USnS (P4/nmm)

USnS was derived from UGeS (P4/nmm) by replacing Ge by Sn.

We optimised the atoms and lattice with plane-wave PBEsol in our DFT code, keeping the symmetry. For comparison we relaxed it with the hybrid HSE06 (our DFT code).

Computing times, on virtual CPUs of a shared AMD EPYC server
Method | k-points | One run
PBEsol (our DFT code) | 10×10×5 | 91 s on 1 CPU
HSEsol (our DFT code) | 8×8×4 | 3.1 min on 12 CPUs
HSE06 (our DFT code) | 8×8×4 | 4.4 min on 12 CPUs
One run is the wall time to compute the 6-atom cell from scratch, at fixed geometry with those k-points, plus any analysis of its bands, orbitals and charges, which differs between methods.

The formation energy's elemental references include the S8 molecule. In compounds of U, Np and Pu the orbital moment opposes the spin and is usually the larger, so a spin moment doesn't compare with a measured moment. Several 5f metals to which DFT gives moments, such as δ-Pu and UAl2, really have no magnetic order. Spin-orbit coupling is strong in a 5f shell, and a method leaves it out unless its name or settings say otherwise. PBEsol: Without a Hubbard U, the 5f levels lie too near the Fermi level, and PBEsol's volumes for magnetic 5f compounds are typically 4 to 5% below the measured ones. HSE06: A partly filled 5f shell can settle in one of several states, which need not be the lowest, nor the same in every cell. HSE06 tends to make a metal's bands too wide and its moments too large, so a GGA is often nearer to measurement. Bulk USnS was computed with parallel spins. At its relaxed geometry under PBEsol, the lower of two antiparallel starts ends about 70 meV per magnetic atom higher, and no other order was tried.

The crystal is tetragonal (P4/nmm). Its primitive cell in POSCAR format:
USnS
1.0
3.9243 0 0
0 3.9243 0
0 0 8.3145
S Sn U
2 2 2
Direct
0 0.5 0.3577
0.5 0 0.6423
0 0 0
0.5 0.5 0
0 0.5 0.6818
0.5 0 0.3182

Formation energy (eV/atom): PBEsol gives −0.854
Spin moment per atom (μB): PBEsol gives 0.74, HSE06 gives 1.01
Volume per atom (Å³): PBEsol gives 21.34
Bulk modulus (GPa): PBEsol gives 92

It has no band gap in PBEsol, and the states at the Fermi level are mainly U f. It has none in HSEsol or HSE06 either. rVV10 in the program VASP disagrees on the volume per atom, giving 23.67 Å³. r2SCAN in our DFT code has no result, as it didn't converge within the allowed steps. r2SCAN-L in the program VASP has no result, as it failed a test of convergence.

At 0 K, PBEsol finds no imaginary vibration at the zone centre.